Relaxed structures: ZrTiSn

In ZrTiSn, one Zr atom in 8 was replaced by Na, V or Ta. All runs used one cell of 24 atoms, in which the atoms and the lattice relaxed.

ZrTiSn (P4/nmm), relaxed in PBEsol:
{"group": "P4/nmm", "origin": 2, "cell": {"a": 3.971, "c": 7.733}, "sites": [["Sn", "2c", 0.25, 0.25, 0.7381], ["Ti", "2a", 0.25, 0.75, 0], ["Zr", "2c", 0.25, 0.25, 0.357]]}

ZrTiSn (P4/nmm), relaxed in HSEsol:
{"group": "P4/nmm", "origin": 2, "cell": {"a": 3.987, "c": 7.649}, "sites": [["Sn", "2c", 0.25, 0.25, 0.7372], ["Ti", "2a", 0.25, 0.75, 0], ["Zr", "2c", 0.25, 0.25, 0.3514]]}

ZrTiSn (P4/nmm), relaxed in HSE06:
{"group": "P4/nmm", "origin": 2, "cell": {"a": 4.028, "c": 7.688}, "sites": [["Sn", "2c", 0.25, 0.25, 0.7365], ["Ti", "2a", 0.25, 0.75, 0], ["Zr", "2c", 0.25, 0.25, 0.3497]]}

Na substituting for Zr in ZrTiSn (P4/nmm), 1 in 8, relaxed in r2SCAN:
{"group": "I4mm", "cell": {"a": 8.158, "c": 15.33}, "sites": [["Na", "2a", 0, 0, 0.1778], ["Sn", "2a", 0, 0, 0.3699], ["Sn", "2a", 0, 0, 0.8692], ["Sn", "4b", 0, 0.5, 0.3651], ["Sn", "8c", 0.2491, 0.2491, 0.6321], ["Ti", "8d", 0, 0.2515, 0.4999], ["Ti", "8d", 0, 0.2524, 0.999], ["Zr", "2a", 0, 0, 0.6728], ["Zr", "4b", 0, 0.5, 0.171], ["Zr", "8c", 0.2473, 0.2473, 0.8286]]}

Na substituting for Zr in ZrTiSn (P4/nmm), 1 in 8, relaxed in PBEsol:
{"group": "I4mm", "cell": {"a": 8.031, "c": 15.319}, "sites": [["Na", "2a", 0, 0, 0.1794], ["Sn", "2a", 0, 0, 0.37], ["Sn", "2a", 0, 0, 0.8697], ["Sn", "4b", 0, 0.5, 0.3655], ["Sn", "8c", 0.2493, 0.2493, 0.6318], ["Ti", "8d", 0, 0.2515, 0.5], ["Ti", "8d", 0, 0.2526, 0.9988], ["Zr", "2a", 0, 0, 0.6758], ["Zr", "4b", 0, 0.5, 0.1736], ["Zr", "8c", 0.2471, 0.2471, 0.8261]]}

Na substituting for Zr in ZrTiSn (P4/nmm), 1 in 8, relaxed in HSEsol:
{"group": "I4mm", "cell": {"a": 8.089, "c": 15.09}, "sites": [["Na", "2a", 0, 0, 0.1774], ["Sn", "2a", 0, 0, 0.3702], ["Sn", "2a", 0, 0, 0.8693], ["Sn", "4b", 0, 0.5, 0.3651], ["Sn", "8c", 0.249, 0.249, 0.6319], ["Ti", "8d", 0, 0.2519, 0.4996], ["Ti", "8d", 0, 0.2522, 0.9989], ["Zr", "2a", 0, 0, 0.6718], ["Zr", "4b", 0, 0.5, 0.17], ["Zr", "8c", 0.2476, 0.2476, 0.8298]]}

Na substituting for Zr in ZrTiSn (P4/nmm), 1 in 8, relaxed in HSE06:
{"group": "I4mm", "cell": {"a": 8.175, "c": 15.161}, "sites": [["Na", "2a", 0, 0, 0.1769], ["Sn", "2a", 0, 0, 0.3702], ["Sn", "2a", 0, 0, 0.869], ["Sn", "4b", 0, 0.5, 0.3648], ["Sn", "8c", 0.2488, 0.2488, 0.6322], ["Ti", "8d", 0, 0.2519, 0.4995], ["Ti", "8d", 0, 0.2523, 0.9988], ["Zr", "2a", 0, 0, 0.6708], ["Zr", "4b", 0, 0.5, 0.1691], ["Zr", "8c", 0.2478, 0.2478, 0.8309]]}

Ta substituting for Zr in ZrTiSn (P4/nmm), 1 in 8, relaxed in r2SCAN:
{"group": "I4mm", "cell": {"a": 7.992, "c": 15.522}, "sites": [["Sn", "2a", 0, 0, 0.3681], ["Sn", "2a", 0, 0, 0.8677], ["Sn", "4b", 0, 0.5, 0.3699], ["Sn", "8c", 0.2464, 0.2464, 0.1313], ["Ta", "2a", 0, 0, 0.1781], ["Ti", "8d", 0, 0.2476, 0.0003], ["Ti", "8d", 0, 0.2512, 0.5006], ["Zr", "2a", 0, 0, 0.6765], ["Zr", "4b", 0, 0.5, 0.1782], ["Zr", "8c", 0.2485, 0.2485, 0.3211]]}

Ta substituting for Zr in ZrTiSn (P4/nmm), 1 in 8, relaxed in PBEsol:
{"group": "I4mm", "cell": {"a": 7.877, "c": 15.504}, "sites": [["Sn", "2a", 0, 0, 0.3693], ["Sn", "2a", 0, 0, 0.8677], ["Sn", "4b", 0, 0.5, 0.3702], ["Sn", "8c", 0.2464, 0.2464, 0.1309], ["Ta", "2a", 0, 0, 0.1814], ["Ti", "8d", 0, 0.2475, 0.0001], ["Ti", "8d", 0, 0.2514, 0.5006], ["Zr", "2a", 0, 0, 0.6783], ["Zr", "4b", 0, 0.5, 0.1804], ["Zr", "8c", 0.2484, 0.2484, 0.319]]}

Ta substituting for Zr in ZrTiSn (P4/nmm), 1 in 8, relaxed in HSEsol:
{"group": "I4mm", "cell": {"a": 7.903, "c": 15.341}, "sites": [["Sn", "2a", 0, 0, 0.3686], ["Sn", "2a", 0, 0, 0.8674], ["Sn", "4b", 0, 0.5, 0.37], ["Sn", "8c", 0.2464, 0.2464, 0.1312], ["Ta", "2a", 0, 0, 0.178], ["Ti", "8d", 0, 0.2471, 0.0002], ["Ti", "8d", 0, 0.2517, 0.5008], ["Zr", "2a", 0, 0, 0.676], ["Zr", "4b", 0, 0.5, 0.1779], ["Zr", "8c", 0.2484, 0.2484, 0.3213]]}

Ta substituting for Zr in ZrTiSn (P4/nmm), 1 in 8, relaxed in HSE06:
{"group": "I4mm", "cell": {"a": 7.987, "c": 15.407}, "sites": [["Sn", "2a", 0, 0, 0.3678], ["Sn", "2a", 0, 0, 0.8672], ["Sn", "4b", 0, 0.5, 0.3697], ["Sn", "8c", 0.2465, 0.2465, 0.1317], ["Ta", "2a", 0, 0, 0.1764], ["Ti", "8d", 0, 0.2472, 0.0004], ["Ti", "8d", 0, 0.2515, 0.5007], ["Zr", "2a", 0, 0, 0.6752], ["Zr", "4b", 0, 0.5, 0.1769], ["Zr", "8c", 0.2485, 0.2485, 0.3223]]}
